HgBa2Ca2Fe3O8 (P4/mmm)

HgBa2Ca2Fe3O8 was derived from HgBa2Ca2Cu3O8 (P4/mmm) by replacing Cu by Fe.

Structure relaxed by PBEsol in the program VASP. Relaxed separately: the machine-learned potential PET-OMat-S.

Computing times, on virtual CPUs of a shared server
Method | k-points | One run
PBEsol (VASP) | 9×9×2 | 4.1 min on 12 CPUs
PET-OMat-S | n/a | under 1 s on 1 CPU
One run is the wall time to compute the 16-atom cell from scratch, at fixed geometry with those k-points, plus any analysis of its bands, orbitals and charges, which differs between methods.

The density of states is a broadened average over interpolated bands, and can be 20% or more from the value at the Fermi level itself. PBEsol often misses the gap of magnetic compounds like this one. Bulk HgBa2Ca2Fe3O8 was computed with parallel spins. At its relaxed geometry under PBEsol, one antiparallel start ends about 170 meV per magnetic atom higher, and no other order was tried.

data_HgBa2Ca2Fe3O8
_symmetry_space_group_name_H-M 'P4/mmm'
_symmetry_Int_Tables_number 123
_cell_length_a 3.798
_cell_length_b 3.798
_cell_length_c 15.827
_cell_angle_alpha 90
_cell_angle_beta 90
_cell_angle_gamma 90
loop_
_atom_site_label
_atom_site_fract_x
_atom_site_fract_y
_atom_site_fract_z
O1 0 0.5 0.5
O2 0 0 0.1312
O3 0 0.5 0.3046
Ca1 0.5 0.5 0.3991
Fe1 0 0 0.3081
Fe2 0 0 0.5
Ba1 0.5 0.5 0.1729
Hg1 0 0 0

Property | PBEsol | PET-OMat-S
Formation energy (eV/atom) | −1.950 | n/a
Spin moment per atom (μB) | 0.55 | n/a
Volume per atom (Å³) | 14.27 | 16.20
Bulk modulus (GPa) | n/a | 67
Density of states within 0.4 eV of E_F (states/eV per atom) | 0.41 | n/a

It has no band gap in PBEsol, and the states at the Fermi level are mainly Fe d.

At 0 K, PET-OMat-S finds it unstable, with imaginary vibration at the zone centre (down to 35i cm⁻¹).